Computed properties of Ni3Sn2Pb (R32)

This crystal was built from IrSn (P63/mmc) by replacing 33.3% of the Sn by Pb in an ordered pattern, then replacing Ir by Ni.

How was it computed?
r2SCAN: meta-GGA DFT, gave the structure
HSE06: hybrid DFT, relaxed for itself
PBEsol: plane-wave DFT, relaxed for itself

Computing times, on virtual CPUs of a shared AMD EPYC server
Method | k-points | One run
r2SCAN | 5×5×5 | 75 s on 1 CPU
PBEsol | 5×5×5 | 51 s on 1 CPU
r2SCAN+rVV10 | 5×5×5 | 67 s on 1 CPU
HSE06 | 5×5×5 | 1.9 min on 6 CPUs
HSE12 | 5×5×5 | 1.9 min on 6 CPUs
One run is the wall time to compute the 12-atom cell from scratch, at fixed geometry with those k-points, plus any analysis of its bands, orbitals and charges, which differs between methods.

The properties listed below are for a state with no moment on Ni. HSE06 tends to make a metal's bands too wide and its moments too large, so a GGA is often nearer to measurement. The density of states is a broadened average over interpolated bands, and can be 20% or more from the value at the Fermi level itself.

Where are the atoms?
The crystal is trigonal (R32). Its primitive cell in extended XYZ format, in Å:
12
Lattice="-4.0044 0 -5.057 2.0022 3.4679 -5.057 2.0022 -3.4679 -5.057" pbc="T T T"
Sn -2.002 -1.156 -8.85
Sn 0 -2.316 -6.321
Sn -1.998 1.158 -6.321
Sn 1.998 1.158 -6.321
Pb 2.002 -1.156 -8.845
Pb 0 2.312 -8.854
Ni 1.999 -3.419 -5.083
Ni 0.044 -0.022 -5.083
Ni -0.041 -0.027 -10.14
Ni 0.003 0.049 -12.617
Ni 0.041 -0.027 -2.503
Ni -0.044 -0.022 -7.56

What does the calculation predict?
Property | r2SCAN | HSE06 | PBEsol
Formation energy (eV/atom) | −0.112 | −0.166 | −0.179
Volume per atom (Å³) | 17.56 | 17.43 | 17.28
Bulk modulus (GPa) | n/a | n/a | 120
Density of states within 0.4 eV of E_F (states/eV per atom) | 0.50 | 0.39 | 0.52
Highest phonon at Γ (cm⁻¹) | 249 | n/a | 256

It has no band gap in r2SCAN. It has none in HSE06 or HSE12 either.

What is known of its stability?
At 0 K, r2SCAN finds no imaginary vibration at the zone centre.